Relaxed structures: Zr2Ni2GaSb

In Zr2Ni2GaSb, a fraction x of the Zr atoms was replaced by Hf. Every composition used one cell of 12 atoms with 4 of these sites, and the atoms and the lattice relaxed.

Zr2Ni2GaSb (I-42d), relaxed in HSE06 (VASP):
{"group": "I-42d", "cell": {"a": 5.984, "c": 11.957}, "sites": [["Ga", "4a", 0, 0, 0], ["Ni", "8d", 0.2492, 0.75, 0.625], ["Sb", "4b", 0, 0, 0.5], ["Zr", "8c", 0, 0, 0.2428]]}

Zr2Ni2GaSb (I-42d), relaxed in PBEsol (VASP):
{"group": "I-42d", "cell": {"a": 5.964, "c": 11.903}, "sites": [["Ga", "4a", 0, 0, 0], ["Ni", "8d", 0.2493, 0.75, 0.125], ["Sb", "4b", 0, 0, 0.5], ["Zr", "8c", 0, 0, 0.2432]]}

HfZr3Ni4Ga2Sb2 (C2), relaxed in PBEsol (VASP):
{"group": "C2", "cell": {"a": 8.42, "b": 11.883, "c": 5.954, "beta": 134.97}, "sites": [["Ga", "2a", 0, 0.0001, 0], ["Ga", "2b", 0, 0.2493, 0.5], ["Hf", "2b", 0, 0.0069, 0.5], ["Ni", "4c", 0.2485, 0.1245, 0.9977], ["Ni", "4c", 0.2487, 0.8756, 0.4992], ["Sb", "2a", 0, 0.5001, 0], ["Sb", "2b", 0, 0.7501, 0.5], ["Zr", "2a", 0, 0.2432, 0], ["Zr", "2a", 0, 0.757, 0], ["Zr", "2b", 0, 0.493, 0.5]]}

HfZr3Ni4Ga2Sb2 (C2), relaxed in r2SCAN (VASP):
{"group": "C2", "cell": {"a": 8.474, "b": 11.961, "c": 5.992, "beta": 134.99}, "sites": [["Ga", "2a", 0, 0.0002, 0], ["Ga", "2b", 0, 0.2491, 0.5], ["Hf", "2b", 0, 0.0074, 0.5], ["Ni", "4c", 0.2484, 0.1245, 0.9975], ["Ni", "4c", 0.2485, 0.8757, 0.4994], ["Sb", "2a", 0, 0.5001, 0], ["Sb", "2b", 0, 0.7503, 0.5], ["Zr", "2a", 0, 0.2427, 0], ["Zr", "2a", 0, 0.7575, 0], ["Zr", "2b", 0, 0.4924, 0.5]]}

HfZrNi2GaSb (Fdd2), relaxed in PBEsol (VASP):
{"group": "Fdd2", "cell": {"a": 8.406, "b": 8.413, "c": 11.863}, "sites": [["Ga", "8a", 0, 0, 0.0005], ["Hf", "8a", 0, 0, 0.2429], ["Ni", "16b", 0.0009, 0.2511, 0.6249], ["Sb", "8a", 0, 0, 0.4998], ["Zr", "8a", 0, 0, 0.757]]}

HfZrNi2GaSb (Fdd2), relaxed in r2SCAN (VASP):
{"group": "Fdd2", "cell": {"a": 8.457, "b": 8.46, "c": 11.936}, "sites": [["Ga", "8a", 0, 0, 0.0008], ["Hf", "8a", 0, 0, 0.2424], ["Ni", "16b", 0.0011, 0.2512, 0.6248], ["Sb", "8a", 0, 0, 0.4996], ["Zr", "8a", 0, 0, 0.7576]]}

Hf3ZrNi4Ga2Sb2 (C2), relaxed in PBEsol (VASP):
{"group": "C2", "cell": {"a": 8.395, "b": 11.844, "c": 5.936, "beta": 134.97}, "sites": [["Ga", "2a", 0, 0.0001, 0], ["Ga", "2b", 0, 0.2494, 0.5], ["Hf", "2a", 0, 0.2428, 0], ["Hf", "2a", 0, 0.7574, 0], ["Hf", "2b", 0, 0.0071, 0.5], ["Ni", "4c", 0.249, 0.1256, 0.9977], ["Ni", "4c", 0.2493, 0.8746, 0.5002], ["Sb", "2a", 0, 0.5001, 0], ["Sb", "2b", 0, 0.7501, 0.5], ["Zr", "2b", 0, 0.4928, 0.5]]}

Hf3ZrNi4Ga2Sb2 (C2), relaxed in r2SCAN (VASP):
{"group": "C2", "cell": {"a": 8.441, "b": 11.911, "c": 5.969, "beta": 134.99}, "sites": [["Ga", "2a", 0, 0.0002, 0], ["Ga", "2b", 0, 0.2491, 0.5], ["Hf", "2a", 0, 0.2423, 0], ["Hf", "2a", 0, 0.7579, 0], ["Hf", "2b", 0, 0.0076, 0.5], ["Ni", "4c", 0.249, 0.1256, 0.9977], ["Ni", "4c", 0.2491, 0.8745, 0.5004], ["Sb", "2a", 0, 0.5001, 0], ["Sb", "2b", 0, 0.7502, 0.5], ["Zr", "2b", 0, 0.4922, 0.5]]}

Hf2Ni2GaSb (I-42d), relaxed in PBEsol (VASP):
{"group": "I-42d", "cell": {"a": 5.929, "c": 11.825}, "sites": [["Ga", "4a", 0, 0, 0], ["Hf", "8c", 0, 0, 0.2426], ["Ni", "8d", 0.2498, 0.75, 0.625], ["Sb", "4b", 0, 0, 0.5]]}

Hf2Ni2GaSb (I-42d), relaxed in r2SCAN (VASP):
{"group": "I-42d", "cell": {"a": 5.958, "c": 11.886}, "sites": [["Ga", "4a", 0, 0, 0], ["Hf", "8c", 0, 0, 0.2421], ["Ni", "8d", 0.2497, 0.75, 0.625], ["Sb", "4b", 0, 0, 0.5]]}
